Relaxed structures: Hf3SSe3Te2

A uniaxial stress strained Hf3SSe3Te2 along [010]. Positive strain is tensile. Indices refer to the conventional cell of the ordered crystal (Cm). The atoms and the rest of the lattice relaxed, so that the only stress is the imposed one.

Hf3SSe3Te2 (Cm), relaxed in r2SCAN+rVV10 (VASP):
{"group": "Cm", "cell": {"a": 14.367, "b": 3.807, "c": 9.3, "beta": 107.81}, "sites": [["Hf", "2a", 0.1607, 0.5, 0.3359], ["Hf", "2a", 0.3284, 0, 0.6756], ["Hf", "2a", 0.4943, 0.5, 0.0042], ["S", "2a", 0.039, 0, 0.2911], ["Se", "2a", 0.1903, 0.5, 0.6318], ["Se", "2a", 0.361, 0, 0.9743], ["Se", "2a", 0.4628, 0.5, 0.7055], ["Te", "2a", 0.1462, 0.5, 0.0187], ["Te", "2a", 0.3173, 0, 0.3629]]}

Hf3SSe3Te2 (Cm), -0.75% uniaxial strain along [010], relaxed in r2SCAN+rVV10 (VASP):
{"group": "Cm", "cell": {"a": 14.403, "b": 3.778, "c": 9.3, "beta": 107.76}, "sites": [["Hf", "2a", 0.1608, 0.5, 0.336], ["Hf", "2a", 0.3285, 0, 0.6756], ["Hf", "2a", 0.4944, 0.5, 0.0042], ["S", "2a", 0.0387, 0, 0.2912], ["Se", "2a", 0.1902, 0.5, 0.6319], ["Se", "2a", 0.3608, 0, 0.9743], ["Se", "2a", 0.4631, 0.5, 0.7054], ["Te", "2a", 0.1463, 0.5, 0.0186], ["Te", "2a", 0.3173, 0, 0.3627]]}

Hf3SSe3Te2 (Cm), -0.75% uniaxial strain along [010], relaxed in rev-vdW-DF2 (VASP):
{"group": "Cm", "cell": {"a": 14.322, "b": 3.745, "c": 9.228, "beta": 107.64}, "sites": [["Hf", "2a", 0.1599, 0.5, 0.3368], ["Hf", "2a", 0.3289, 0, 0.6757], ["Hf", "2a", 0.4943, 0.5, 0.0036], ["S", "2a", 0.0362, 0, 0.293], ["Se", "2a", 0.1884, 0.5, 0.6349], ["Se", "2a", 0.3587, 0, 0.9764], ["Se", "2a", 0.4659, 0.5, 0.7024], ["Te", "2a", 0.1488, 0.5, 0.0173], ["Te", "2a", 0.319, 0, 0.36]]}

Hf3SSe3Te2 (Cm), -1.5% uniaxial strain along [010], relaxed in r2SCAN+rVV10 (VASP):
{"group": "Cm", "cell": {"a": 14.44, "b": 3.749, "c": 9.301, "beta": 107.72}, "sites": [["Hf", "2a", 0.1608, 0.5, 0.3361], ["Hf", "2a", 0.3286, 0, 0.6757], ["Hf", "2a", 0.4944, 0.5, 0.0042], ["S", "2a", 0.0383, 0, 0.2912], ["Se", "2a", 0.1901, 0.5, 0.6321], ["Se", "2a", 0.3605, 0, 0.9743], ["Se", "2a", 0.4634, 0.5, 0.7053], ["Te", "2a", 0.1465, 0.5, 0.0185], ["Te", "2a", 0.3174, 0, 0.3625]]}

Hf3SSe3Te2 (Cm), -1.5% uniaxial strain along [010], relaxed in rev-vdW-DF2 (VASP):
{"group": "Cm", "cell": {"a": 14.363, "b": 3.716, "c": 9.229, "beta": 107.62}, "sites": [["Hf", "2a", 0.1599, 0.5, 0.3369], ["Hf", "2a", 0.329, 0, 0.6759], ["Hf", "2a", 0.4943, 0.5, 0.0035], ["S", "2a", 0.0359, 0, 0.2929], ["Se", "2a", 0.1883, 0.5, 0.635], ["Se", "2a", 0.3584, 0, 0.9764], ["Se", "2a", 0.4661, 0.5, 0.7023], ["Te", "2a", 0.149, 0.5, 0.0172], ["Te", "2a", 0.319, 0, 0.3598]]}

Hf3SSe3Te2 (Cm), -2.25% uniaxial strain along [010], relaxed in r2SCAN+rVV10 (VASP):
{"group": "Cm", "cell": {"a": 14.473, "b": 3.721, "c": 9.3, "beta": 107.67}, "sites": [["Hf", "2a", 0.1608, 0.5, 0.3363], ["Hf", "2a", 0.3287, 0, 0.6758], ["Hf", "2a", 0.4944, 0.5, 0.0041], ["S", "2a", 0.0379, 0, 0.2912], ["Se", "2a", 0.1901, 0.5, 0.6323], ["Se", "2a", 0.3603, 0, 0.9744], ["Se", "2a", 0.4637, 0.5, 0.7051], ["Te", "2a", 0.1467, 0.5, 0.0185], ["Te", "2a", 0.3174, 0, 0.3622]]}

Hf3SSe3Te2 (Cm), -2.25% uniaxial strain along [010], relaxed in rev-vdW-DF2 (VASP):
{"group": "Cm", "cell": {"a": 14.405, "b": 3.688, "c": 9.221, "beta": 107.55}, "sites": [["Hf", "2a", 0.1599, 0.5, 0.3371], ["Hf", "2a", 0.3292, 0, 0.6761], ["Hf", "2a", 0.4944, 0.5, 0.0034], ["S", "2a", 0.0355, 0, 0.2931], ["Se", "2a", 0.1883, 0.5, 0.6354], ["Se", "2a", 0.3583, 0, 0.9768], ["Se", "2a", 0.4664, 0.5, 0.7019], ["Te", "2a", 0.1492, 0.5, 0.0169], ["Te", "2a", 0.3189, 0, 0.3593]]}

Hf3SSe3Te2 (Cm), -2.25% uniaxial strain along [010], other dimensions held, relaxed in r2SCAN+rVV10 (VASP):
{"group": "Cm", "cell": {"a": 14.364, "b": 3.721, "c": 9.297, "beta": 107.8}, "sites": [["Hf", "2a", 0.1607, 0.5, 0.3362], ["Hf", "2a", 0.3286, 0, 0.6758], ["Hf", "2a", 0.4944, 0.5, 0.004], ["S", "2a", 0.0371, 0, 0.2908], ["Se", "2a", 0.1889, 0.5, 0.6317], ["Se", "2a", 0.3593, 0, 0.9739], ["Se", "2a", 0.4646, 0.5, 0.7054], ["Te", "2a", 0.1477, 0.5, 0.0191], ["Te", "2a", 0.3186, 0, 0.363]]}

Hf3SSe3Te2 (Cm), -2.25% uniaxial strain along [010], other dimensions held, relaxed in rev-vdW-DF2 (VASP):
{"group": "Cm", "cell": {"a": 14.282, "b": 3.688, "c": 9.226, "beta": 107.67}, "sites": [["Hf", "2a", 0.1599, 0.5, 0.337], ["Hf", "2a", 0.329, 0, 0.6759], ["Hf", "2a", 0.4944, 0.5, 0.0034], ["S", "2a", 0.0345, 0, 0.2925], ["Se", "2a", 0.187, 0.5, 0.6346], ["Se", "2a", 0.3572, 0, 0.9759], ["Se", "2a", 0.4674, 0.5, 0.7026], ["Te", "2a", 0.1503, 0.5, 0.0178], ["Te", "2a", 0.3203, 0, 0.3603]]}
